Relaxed structures: MgS

One point defect at a time was put into MgS: Mg vacancy (site 3 of 4); Mg interstitial. The perfect cell has 64 atoms. Its lattice was held, and the atoms relaxed.

A neutral Mg vacancy (site 3 of 4) in MgS (P63mc), 64-atom cell, spin-polarized, relaxed in r2SCAN:
{"group": "P3m1", "cell": {"a": 8.018, "c": 26.084}, "sites": [["Mg", "1a", 0, 0, 0.5012], ["Mg", "1b", "1/3", "2/3", 0.2539], ["Mg", "1b", "1/3", "2/3", 0.6251], ["Mg", "1b", "1/3", "2/3", 0.8732], ["Mg", "1c", "2/3", "1/3", 0.1249], ["Mg", "1c", "2/3", "1/3", 0.3754], ["Mg", "1c", "2/3", "1/3", 0.7502], ["Mg", "3d", 0.1661, 0.3322, 0.3761], ["Mg", "3d", 0.1664, 0.3328, 0.749], ["Mg", "3d", 0.169, 0.338, 0.1281], ["Mg", "3d", 0.322, 0.161, 0.8743], ["Mg", "3d", 0.3336, 0.1668, 0.2503], ["Mg", "3d", 0.3341, 0.167, 0.6255], ["Mg", "3d", 0.5001, 0.0002, 0.5004], ["Mg", "3d", 0.5046, 0.0092, 0.9948], ["S", "1a", 0, 0, 0.4072], ["S", "1a", 0, 0, 0.9094], ["S", "1b", "1/3", "2/3", 0.161], ["S", "1b", "1/3", "2/3", 0.5309], ["S", "1b", "1/3", "2/3", 0.7793], ["S", "1c", "2/3", "1/3", 0.0304], ["S", "1c", "2/3", "1/3", 0.2811], ["S", "1c", "2/3", "1/3", 0.6561], ["S", "3d", 0.1654, 0.3309, 0.282], ["S", "3d", 0.1667, 0.3334, 0.6551], ["S", "3d", 0.1892, 0.3783, 0.0344], ["S", "3d", 0.3321, 0.1661, 0.78], ["S", "3d", 0.3337, 0.1669, 0.156], ["S", "3d", 0.3339, 0.1669, 0.5313], ["S", "3d", 0.5001, 0.0002, 0.4062], ["S", "3d", 0.5008, 0.0016, 0.9027]]}

A neutral Mg vacancy (site 3 of 4) in MgS (P63mc), 64-atom cell, spin-polarized, relaxed in PBEsol:
{"group": "P3m1", "cell": {"a": 8.005, "c": 26.021}, "sites": [["Mg", "1a", 0, 0, 0.5014], ["Mg", "1b", "1/3", "2/3", 0.2541], ["Mg", "1b", "1/3", "2/3", 0.6251], ["Mg", "1b", "1/3", "2/3", 0.8733], ["Mg", "1c", "2/3", "1/3", 0.125], ["Mg", "1c", "2/3", "1/3", 0.3752], ["Mg", "1c", "2/3", "1/3", 0.7507], ["Mg", "3d", 0.166, 0.332, 0.3761], ["Mg", "3d", 0.1665, 0.333, 0.7489], ["Mg", "3d", 0.1692, 0.3385, 0.1278], ["Mg", "3d", 0.3219, 0.161, 0.8745], ["Mg", "3d", 0.3336, 0.1668, 0.2501], ["Mg", "3d", 0.3343, 0.1672, 0.6256], ["Mg", "3d", 0.5001, 0.0002, 0.5004], ["Mg", "3d", 0.5044, 0.0089, 0.9948], ["S", "1a", 0, 0, 0.4073], ["S", "1a", 0, 0, 0.9104], ["S", "1b", "1/3", "2/3", 0.1611], ["S", "1b", "1/3", "2/3", 0.5309], ["S", "1b", "1/3", "2/3", 0.7793], ["S", "1c", "2/3", "1/3", 0.0304], ["S", "1c", "2/3", "1/3", 0.2809], ["S", "1c", "2/3", "1/3", 0.6565], ["S", "3d", 0.1653, 0.3306, 0.2819], ["S", "3d", 0.1667, 0.3334, 0.6551], ["S", "3d", 0.1896, 0.3793, 0.0342], ["S", "3d", 0.3316, 0.1658, 0.7801], ["S", "3d", 0.3335, 0.1668, 0.1558], ["S", "3d", 0.3341, 0.167, 0.5314], ["S", "3d", 0.5001, 0.0003, 0.4062], ["S", "3d", 0.5009, 0.0018, 0.9025]]}

A neutral Mg interstitial in MgS (P63mc), 64-atom cell, spin-polarized, relaxed in r2SCAN:
{"group": "P3m1", "cell": {"a": 8.018, "c": 26.084}, "sites": [["Mg", "1a", 0, 0, 0.1175], ["Mg", "1a", 0, 0, 0.3748], ["Mg", "1a", 0, 0, 0.7496], ["Mg", "1b", "1/3", "2/3", 0.1882], ["Mg", "1b", "1/3", "2/3", 0.5035], ["Mg", "1b", "1/3", "2/3", 0.9976], ["Mg", "1c", "2/3", "1/3", 0.2565], ["Mg", "1c", "2/3", "1/3", 0.626], ["Mg", "1c", "2/3", "1/3", 0.872], ["Mg", "3d", 0.1667, 0.3334, 0.6272], ["Mg", "3d", 0.1673, 0.3345, 0.8726], ["Mg", "3d", 0.1766, 0.3532, 0.2578], ["Mg", "3d", 0.3304, 0.1652, 0.5038], ["Mg", "3d", 0.333, 0.1665, 0.9949], ["Mg", "3d", 0.5001, 0.0002, 0.7491], ["Mg", "3d", 0.5025, 0.0051, 0.3828], ["Mg", "3d", 0.5087, 0.0173, 0.1189], ["S", "1a", 0, 0, 0.0242], ["S", "1a", 0, 0, 0.2792], ["S", "1a", 0, 0, 0.6569], ["S", "1b", "1/3", "2/3", 0.4104], ["S", "1b", "1/3", "2/3", 0.9042], ["S", "1c", "2/3", "1/3", 0.1584], ["S", "1c", "2/3", "1/3", 0.5328], ["S", "1c", "2/3", "1/3", 0.7792], ["S", "3d", 0.1668, 0.3336, 0.1494], ["S", "3d", 0.167, 0.334, 0.7796], ["S", "3d", 0.1671, 0.3342, 0.5344], ["S", "3d", 0.3264, 0.1632, 0.411], ["S", "3d", 0.3338, 0.1669, 0.9021], ["S", "3d", 0.5004, 0.0008, 0.6565], ["S", "3d", 0.5017, 0.0033, 0.0263], ["S", "3d", 0.5071, 0.0142, 0.2904]]}

A neutral Mg interstitial in MgS (P63mc), 64-atom cell, spin-polarized, relaxed in PBEsol:
{"group": "P3m1", "cell": {"a": 8.005, "c": 26.021}, "sites": [["Mg", "1a", 0, 0, 0.1174], ["Mg", "1a", 0, 0, 0.3774], ["Mg", "1a", 0, 0, 0.7495], ["Mg", "1b", "1/3", "2/3", 0.192], ["Mg", "1b", "1/3", "2/3", 0.5022], ["Mg", "1b", "1/3", "2/3", 0.9983], ["Mg", "1c", "2/3", "1/3", 0.2557], ["Mg", "1c", "2/3", "1/3", 0.626], ["Mg", "1c", "2/3", "1/3", 0.872], ["Mg", "3d", 0.0002, 0.5001, 0.749], ["Mg", "3d", 0.1667, 0.3334, 0.6266], ["Mg", "3d", 0.1672, 0.3344, 0.8729], ["Mg", "3d", 0.1696, 0.3392, 0.2564], ["Mg", "3d", 0.3317, 0.1658, 0.5033], ["Mg", "3d", 0.3347, 0.1674, 0.9957], ["Mg", "3d", 0.5021, 0.0042, 0.3805], ["Mg", "3d", 0.5077, 0.0154, 0.1207], ["S", "1a", 0, 0, 0.0243], ["S", "1a", 0, 0, 0.2822], ["S", "1a", 0, 0, 0.6563], ["S", "1b", "1/3", "2/3", 0.4085], ["S", "1b", "1/3", "2/3", 0.9048], ["S", "1c", "2/3", "1/3", 0.1591], ["S", "1c", "2/3", "1/3", 0.5325], ["S", "1c", "2/3", "1/3", 0.7789], ["S", "3d", 0.1656, 0.3312, 0.1532], ["S", "3d", 0.167, 0.3339, 0.7796], ["S", "3d", 0.1672, 0.3344, 0.5333], ["S", "3d", 0.3294, 0.1647, 0.4098], ["S", "3d", 0.3342, 0.1671, 0.9027], ["S", "3d", 0.5002, 0.0003, 0.656], ["S", "3d", 0.5012, 0.0023, 0.028], ["S", "3d", 0.5043, 0.0086, 0.2871]]}
